Relaxed structures: RhPdNiAl

In RhPdNiAl, one Ni atom in 8 was replaced by Cu or Zn. All runs used one cell of 32 atoms, in which the atoms and the lattice relaxed.

RhPdNiAl (F-43m), spin-polarized, relaxed in r2SCAN:
{"group": "F-43m", "cell": {"a": 5.941}, "sites": [["Al", "4b", 0, 0, 0.5], ["Ni", "4a", 0, 0, 0], ["Pd", "4c", 0.25, 0.25, 0.25], ["Rh", "4d", 0.25, 0.25, 0.75]]}

RhPdNiAl (F-43m), spin-polarized, relaxed in r2SCAN+rVV10:
{"group": "F-43m", "cell": {"a": 5.923}, "sites": [["Al", "4b", 0, 0, 0.5], ["Ni", "4a", 0, 0, 0], ["Pd", "4c", 0.25, 0.25, 0.25], ["Rh", "4d", 0.25, 0.25, 0.75]]}

RhPdNiAl (F-43m), spin-polarized, relaxed in HSE06:
{"group": "F-43m", "cell": {"a": 5.948}, "sites": [["Al", "4b", 0, 0, 0.5], ["Ni", "4a", 0, 0, 0], ["Pd", "4c", 0.25, 0.25, 0.25], ["Rh", "4d", 0.25, 0.25, 0.75]]}

Cu substituting for Ni in RhPdNiAl (F-43m), 1 in 8, spin-polarized, relaxed in r2SCAN:
{"group": "F-43m", "cell": {"a": 11.897}, "sites": [["Al", "4c", 0.25, 0.25, 0.25], ["Al", "4d", 0.25, 0.25, 0.75], ["Al", "24f", 0, 0, 0.2523], ["Cu", "4a", 0, 0, 0], ["Ni", "4b", 0, 0, 0.5], ["Ni", "24g", 0.0005, 0.25, 0.25], ["Pd", "16e", 0.1249, 0.1249, 0.3751], ["Pd", "16e", 0.1249, 0.1249, 0.8751], ["Rh", "16e", 0.1255, 0.1255, 0.1255], ["Rh", "16e", 0.1256, 0.1256, 0.6256]]}

Cu substituting for Ni in RhPdNiAl (F-43m), 1 in 8, spin-polarized, relaxed in PBEsol:
{"group": "F-43m", "cell": {"a": 11.836}, "sites": [["Al", "4c", 0.25, 0.25, 0.25], ["Al", "4d", 0.25, 0.25, 0.75], ["Al", "24f", 0, 0, 0.2506], ["Cu", "4a", 0, 0, 0], ["Ni", "4b", 0, 0, 0.5], ["Ni", "24g", 0.0003, 0.25, 0.75], ["Pd", "16e", 0.1248, 0.1248, 0.8752], ["Pd", "16e", 0.1249, 0.1249, 0.3751], ["Rh", "16e", 0.1252, 0.1252, 0.6252], ["Rh", "16e", 0.1267, 0.1267, 0.1267]]}

Cu substituting for Ni in RhPdNiAl (F-43m), 1 in 8, spin-polarized, relaxed in r2SCAN+rVV10:
{"group": "F-43m", "cell": {"a": 11.859}, "sites": [["Al", "4c", 0.25, 0.25, 0.25], ["Al", "4d", 0.25, 0.25, 0.75], ["Al", "24f", 0, 0, 0.2522], ["Cu", "4a", 0, 0, 0], ["Ni", "4b", 0, 0, 0.5], ["Ni", "24g", 0.0005, 0.25, 0.25], ["Pd", "16e", 0.1249, 0.1249, 0.3751], ["Pd", "16e", 0.1249, 0.1249, 0.8751], ["Rh", "16e", 0.1255, 0.1255, 0.1255], ["Rh", "16e", 0.1256, 0.1256, 0.6256]]}

Cu substituting for Ni in RhPdNiAl (F-43m), 1 in 8, spin-polarized, relaxed in HSE06 (doubtful):
{"group": "F-43m", "cell": {"a": 11.941}, "sites": [["Al", "4c", 0.25, 0.25, 0.25], ["Al", "4d", 0.25, 0.25, 0.75], ["Al", "24f", 0, 0, 0.2537], ["Cu", "4a", 0, 0, 0], ["Ni", "4b", 0, 0, 0.5], ["Ni", "24g", 0.0011, 0.25, 0.25], ["Pd", "16e", 0.1249, 0.1249, 0.8751], ["Pd", "16e", 0.1252, 0.1252, 0.3748], ["Rh", "16e", 0.1251, 0.1251, 0.1251], ["Rh", "16e", 0.1257, 0.1257, 0.6257]]}

Zn substituting for Ni in RhPdNiAl (F-43m), 1 in 8, spin-polarized, relaxed in r2SCAN:
{"group": "F-43m", "cell": {"a": 11.908}, "sites": [["Al", "4c", 0.25, 0.25, 0.25], ["Al", "4d", 0.25, 0.25, 0.75], ["Al", "24f", 0, 0, 0.2546], ["Ni", "4b", 0, 0, 0.5], ["Ni", "24g", 0.0004, 0.25, 0.25], ["Pd", "16e", 0.1245, 0.1245, 0.8755], ["Pd", "16e", 0.1253, 0.1253, 0.3747], ["Rh", "16e", 0.1252, 0.1252, 0.1252], ["Rh", "16e", 0.126, 0.126, 0.626], ["Zn", "4a", 0, 0, 0]]}

Zn substituting for Ni in RhPdNiAl (F-43m), 1 in 8, spin-polarized, relaxed in PBEsol:
{"group": "F-43m", "cell": {"a": 11.847}, "sites": [["Al", "4c", 0.25, 0.25, 0.25], ["Al", "4d", 0.25, 0.25, 0.75], ["Al", "24f", 0, 0, 0.253], ["Ni", "4b", 0, 0, 0.5], ["Ni", "24g", 0.0002, 0.25, 0.75], ["Pd", "16e", 0.1245, 0.1245, 0.8755], ["Pd", "16e", 0.1252, 0.1252, 0.3748], ["Rh", "16e", 0.1259, 0.1259, 0.6259], ["Rh", "16e", 0.1264, 0.1264, 0.1264], ["Zn", "4a", 0, 0, 0]]}

Zn substituting for Ni in RhPdNiAl (F-43m), 1 in 8, spin-polarized, relaxed in r2SCAN+rVV10:
{"group": "F-43m", "cell": {"a": 11.87}, "sites": [["Al", "4c", 0.25, 0.25, 0.25], ["Al", "4d", 0.25, 0.25, 0.75], ["Al", "24f", 0, 0, 0.2544], ["Ni", "4b", 0, 0, 0.5], ["Ni", "24g", 0.0004, 0.25, 0.25], ["Pd", "16e", 0.1245, 0.1245, 0.8755], ["Pd", "16e", 0.1253, 0.1253, 0.3747], ["Rh", "16e", 0.1252, 0.1252, 0.1252], ["Rh", "16e", 0.126, 0.126, 0.626], ["Zn", "4a", 0, 0, 0]]}

Zn substituting for Ni in RhPdNiAl (F-43m), 1 in 8, spin-polarized, relaxed in HSE06 (doubtful: the run may have ended in a false, metastable or unconverged electronic or spin state):
{"group": "F-43m", "cell": {"a": 11.939}, "sites": [["Al", "4c", 0.25, 0.25, 0.25], ["Al", "4d", 0.25, 0.25, 0.75], ["Al", "24f", 0, 0, 0.253], ["Ni", "4b", 0, 0, 0.5], ["Ni", "24g", 0.0007, 0.25, 0.75], ["Pd", "16e", 0.1242, 0.1242, 0.8758], ["Pd", "16e", 0.1254, 0.1254, 0.3746], ["Rh", "16e", 0.1239, 0.1239, 0.6239], ["Rh", "16e", 0.1241, 0.1241, 0.1241], ["Zn", "4a", 0, 0, 0]]}
